Relaxed structures: CuNbO3

A uniaxial stress strained CuNbO3 along [001]. Positive strain is tensile. The atoms and the rest of the lattice relaxed, so that the only stress is the imposed one.

CuNbO3 (C2/m), relaxed in PBEsol (Quantum ESPRESSO):
{"group": "C2/m", "cell": {"a": 9.522, "b": 8.532, "c": 6.736, "beta": 90.08}, "sites": [["Cu", "4g", 0, 0.1507, 0], ["Cu", "4i", 0.2146, 0, 0.2031], ["Nb", "4h", 0, 0.2014, 0.5], ["Nb", "4i", 0.2495, 0.5, 0.2708], ["O", "4i", 0.1285, 0, 0.444], ["O", "4i", 0.1847, 0.5, 0.02], ["O", "8j", 0.0946, 0.1643, 0.7607], ["O", "8j", 0.1321, 0.3385, 0.392]]}

CuNbO3 (C2/m), +0.5% uniaxial strain along [001], relaxed in r2SCAN (VASP):
{"group": "C2/m", "cell": {"a": 9.528, "b": 8.533, "c": 6.783, "beta": 90.44}, "sites": [["Cu", "4g", 0, 0.1541, 0], ["Cu", "4i", 0.2193, 0, 0.2065], ["Nb", "4h", 0, 0.2014, 0.5], ["Nb", "4i", 0.2482, 0.5, 0.27], ["O", "4i", 0.1291, 0, 0.4444], ["O", "4i", 0.1844, 0.5, 0.0205], ["O", "8j", 0.0952, 0.1637, 0.7602], ["O", "8j", 0.131, 0.3382, 0.391]]}

CuNbO3 (C2/m), +0.5% uniaxial strain along [001], relaxed in PBEsol (Quantum ESPRESSO):
{"group": "C2/m", "cell": {"a": 9.519, "b": 8.527, "c": 6.77, "beta": 90.31}, "sites": [["Cu", "4g", 0, 0.1509, 0], ["Cu", "4i", 0.214, 0, 0.7973], ["Nb", "4h", 0, 0.2014, 0.5], ["Nb", "4i", 0.2493, 0, 0.2717], ["O", "4i", 0.129, 0, 0.5558], ["O", "4i", 0.1872, 0.5, 0.978], ["O", "8j", 0.0932, 0.1643, 0.2403], ["O", "8j", 0.1325, 0.3384, 0.6077]]}

CuNbO3 (C2/m), +1% uniaxial strain along [001], relaxed in r2SCAN (VASP):
{"group": "C2/m", "cell": {"a": 9.522, "b": 8.526, "c": 6.817, "beta": 90.05}, "sites": [["Cu", "4g", 0, 0.1545, 0], ["Cu", "4i", 0.2191, 0, 0.2063], ["Nb", "4h", 0, 0.2014, 0.5], ["Nb", "4i", 0.2493, 0.5, 0.2705], ["O", "4i", 0.1295, 0, 0.4446], ["O", "4i", 0.1864, 0.5, 0.0223], ["O", "8j", 0.0939, 0.1638, 0.7593], ["O", "8j", 0.1315, 0.3382, 0.3913]]}

CuNbO3 (C2/m), +1% uniaxial strain along [001], relaxed in PBEsol (Quantum ESPRESSO):
{"group": "C2/m", "cell": {"a": 9.516, "b": 8.521, "c": 6.804, "beta": 90.73}, "sites": [["Cu", "4g", 0, 0.1511, 0], ["Cu", "4i", 0.2136, 0, 0.7978], ["Nb", "4h", 0, 0.2013, 0.5], ["Nb", "4i", 0.2482, 0, 0.2724], ["O", "4i", 0.1295, 0, 0.5557], ["O", "4i", 0.1895, 0.5, 0.9761], ["O", "8j", 0.0919, 0.1644, 0.2413], ["O", "8j", 0.133, 0.3384, 0.6074]]}

CuNbO3 (C2/m), +1.5% uniaxial strain along [001], relaxed in r2SCAN (VASP):
{"group": "C2/m", "cell": {"a": 9.52, "b": 8.521, "c": 6.85, "beta": 90.39}, "sites": [["Cu", "4g", 0, 0.1549, 0], ["Cu", "4i", 0.2185, 0, 0.7946], ["Nb", "4h", 0, 0.2013, 0.5], ["Nb", "4i", 0.2495, 0, 0.2714], ["O", "4i", 0.13, 0, 0.5554], ["O", "4i", 0.1887, 0.5, 0.9756], ["O", "8j", 0.0926, 0.1639, 0.2417], ["O", "8j", 0.132, 0.3381, 0.6083]]}

CuNbO3 (C2/m), +1.5% uniaxial strain along [001], relaxed in PBEsol (Quantum ESPRESSO):
{"group": "C2/m", "cell": {"a": 9.51, "b": 8.514, "c": 6.838, "beta": 91.13}, "sites": [["Cu", "4g", 0, 0.1513, 0], ["Cu", "4i", 0.2132, 0, 0.7982], ["Nb", "4h", 0, 0.2012, 0.5], ["Nb", "4i", 0.2471, 0, 0.2729], ["O", "4i", 0.13, 0, 0.5556], ["O", "4i", 0.1915, 0.5, 0.9744], ["O", "8j", 0.0906, 0.1645, 0.2422], ["O", "8j", 0.1335, 0.3384, 0.6071]]}

CuNbO3 (C2/m), +1.5% uniaxial strain along [001], other dimensions held, relaxed in r2SCAN (VASP):
{"group": "C2/m", "cell": {"a": 9.532, "b": 8.54, "c": 6.851, "beta": 90.83}, "sites": [["Cu", "4g", 0, 0.1535, 0], ["Cu", "4i", 0.2171, 0, 0.207], ["Nb", "4h", 0, 0.2021, 0.5], ["Nb", "4i", 0.2488, 0.5, 0.2719], ["O", "4i", 0.1295, 0, 0.4454], ["O", "4i", 0.1907, 0.5, 0.0214], ["O", "8j", 0.0938, 0.163, 0.7595], ["O", "8j", 0.1307, 0.3382, 0.3908]]}

CuNbO3 (C2/m), +1.5% uniaxial strain along [001], other dimensions held, relaxed in PBEsol (Quantum ESPRESSO):
{"group": "C2/m", "cell": {"a": 9.522, "b": 8.533, "c": 6.838, "beta": 90.08}, "sites": [["Cu", "4g", 0, 0.1505, 0], ["Cu", "4i", 0.212, 0, 0.204], ["Nb", "4h", 0, 0.202, 0.5], ["Nb", "4i", 0.2488, 0, 0.726], ["O", "4i", 0.1294, 0, 0.4455], ["O", "4i", 0.1947, 0.5, 0.0228], ["O", "8j", 0.0916, 0.1634, 0.759], ["O", "8j", 0.1323, 0.3384, 0.392]]}
